Computed properties of Pd3Si2 (R-3m)

Pd3Si2 was modelled from Cu3Si2 (R-3m) by replacing Cu by Pd.

How was it computed?
Structure relaxed by r2SCAN in a DFT program. Relaxed separately: the hybrid HSE06, PBEsol and the machine-learned potential SevenNet-l3i5.

Computing times, on virtual CPUs of a shared AMD EPYC server
Method | k-points | One run
r2SCAN | 15×15×15 | 1.9 min on 1 CPU
PBEsol | 15×15×15 | 63 s on 1 CPU
r2SCAN+SOC | 15×15×15 | 1.6 min on 2 CPUs
HSE06 | 12×12×12 | 40 s on 12 CPUs
SevenNet-l3i5 | n/a | under 1 s on 1 CPU
One run is the wall time to compute the 5-atom cell from scratch, at fixed geometry with those k-points, plus any analysis of its bands, orbitals and charges, which differs between methods.

HSE06 tends to make a metal's bands too wide and its moments too large, so a GGA is often nearer to measurement. The density of states is a broadened average over interpolated bands, and can be 20% or more from the value at the Fermi level itself.

Where are the atoms?
The crystal is trigonal (R-3m). Its primitive cell in JSON:
{"lattice_angstrom": [[0.0, 2.5065, 1.4471], [0.0, 0.0, -2.8943], [-9.8699, -0.8355, 1.4471]], "species": ["Si", "Si", "Pd", "Pd", "Pd"], "fractional": [[0.6002, 0.2004, 0.8006], [0.3998, 0.7996, 0.1994], [0.0, 0.0, 0.0], [0.7932, 0.5863, 0.3795], [0.2068, 0.4137, 0.6205]]}

What does the calculation predict?
Formation energy (eV/atom): r2SCAN gives −0.343, HSE06 gives −0.489, PBEsol gives −0.456, SevenNet-l3i5 gives −0.391
Volume per atom (Å³): r2SCAN gives 14.32, HSE06 gives 14.31, PBEsol gives 14.05, SevenNet-l3i5 gives 14.81
Bulk modulus (GPa): HSE06 gives 154, PBEsol gives 172, SevenNet-l3i5 gives 129
Density of states at E_F (states/eV per atom): r2SCAN gives 0.43, HSE06 gives 0.36, PBEsol gives 0.47
Shear modulus (GPa): PBEsol gives 50, SevenNet-l3i5 gives 28
Debye temperature from elasticity (K): PBEsol gives 331, SevenNet-l3i5 gives 249

It has no band gap in r2SCAN, and the states at the Fermi level are mainly Pd d and Si p. It has none in HSE06 either.

What is known of its stability?
At 0 K, r2SCAN finds no imaginary vibration at the zone centre, though SevenNet-l3i5 finds it unstable, with imaginary vibration in a supercell of 80 atoms (down to 56i cm⁻¹).